Relaxed structures: Mo2Fe

A uniaxial stress strained Mo2Fe along [001]. Positive strain is tensile. Indices refer to the conventional cell of the ordered crystal (Fmmm). On the cubic axes of the simpler crystal in which Fe and Mo aren't told apart, [001] is of the type <110>. The atoms and the rest of the lattice relaxed, so that the only stress is the imposed one.

Mo2Fe (Fmmm), +1% uniaxial strain along [001], spin-polarized, relaxed in PBE (VASP):
{"group": "Fmmm", "cell": {"a": 3.137, "b": 4.265, "c": 12.994}, "sites": [["Fe", "4a", 0, 0, 0], ["Mo", "8i", 0, 0, 0.3386]]}

Mo2Fe (Fmmm), +2% uniaxial strain along [001], spin-polarized, relaxed in PBE (VASP):
{"group": "Fmmm", "cell": {"a": 3.127, "b": 4.256, "c": 13.123}, "sites": [["Fe", "4a", 0, 0, 0], ["Mo", "8i", 0, 0, 0.3385]]}

Mo2Fe (Fmmm), +3% uniaxial strain along [001], spin-polarized, relaxed in PBE (VASP):
{"group": "Fmmm", "cell": {"a": 3.118, "b": 4.247, "c": 13.251}, "sites": [["Fe", "4a", 0, 0, 0], ["Mo", "8i", 0, 0, 0.3384]]}

Mo2Fe (Fmmm), +3% uniaxial strain along [001], other dimensions held, spin-polarized, relaxed in PBE (VASP):
{"group": "Fmmm", "cell": {"a": 3.147, "b": 4.274, "c": 13.251}, "sites": [["Fe", "4a", 0, 0, 0], ["Mo", "8i", 0, 0, 0.3382]]}
